Relaxed structures: Zr2TiSiO8

In Zr2TiSiO8, every Ti atom was replaced by Ge or Hf. Each began in the structure of Zr2TiSiO8, and the atoms and the lattice relaxed within its symmetry.

Zr2TiSiO8 (Cmm2), relaxed in PBE (VASP):
{"group": "Cmm2", "cell": {"a": 6.562, "b": 6.627, "c": 6.148}, "sites": [["O", "4d", 0.1821, 0.5, 0.2859], ["O", "4d", 0.1902, 0.5, 0.719], ["O", "4e", 0, 0.1887, 0.9857], ["O", "4e", 0, 0.2111, 0.5145], ["Si", "2b", 0, 0.5, 0.5053], ["Ti", "2a", 0, 0, 0.7342], ["Zr", "2a", 0, 0, 0.2569], ["Zr", "2b", 0, 0.5, 0.9931]]}

Zr2GeSiO8 (Cmm2), relaxed in PBE (VASP):
{"group": "Cmm2", "cell": {"a": 6.507, "b": 6.558, "c": 6.138}, "sites": [["Ge", "2a", 0, 0, 0.7367], ["O", "4d", 0.181, 0.5, 0.2869], ["O", "4d", 0.1941, 0.5, 0.7232], ["O", "4e", 0, 0.1845, 0.9763], ["O", "4e", 0, 0.212, 0.5125], ["Si", "2b", 0, 0.5, 0.5085], ["Zr", "2a", 0, 0, 0.2626], ["Zr", "2b", 0, 0.5, 0.9945]]}

Zr2GeSiO8 (Cmm2), held on the lattice of Zr2TiSiO8, relaxed in PBE (VASP):
{"group": "Cmm2", "cell": {"a": 6.562, "b": 6.627, "c": 6.148}, "sites": [["Ge", "2a", 0, 0, 0.7378], ["O", "4d", 0.1806, 0.5, 0.2867], ["O", "4d", 0.1927, 0.5, 0.7229], ["O", "4e", 0, 0.1845, 0.9768], ["O", "4e", 0, 0.2107, 0.5123], ["Si", "2b", 0, 0.5, 0.5076], ["Zr", "2a", 0, 0, 0.2636], ["Zr", "2b", 0, 0.5, 0.9937]]}
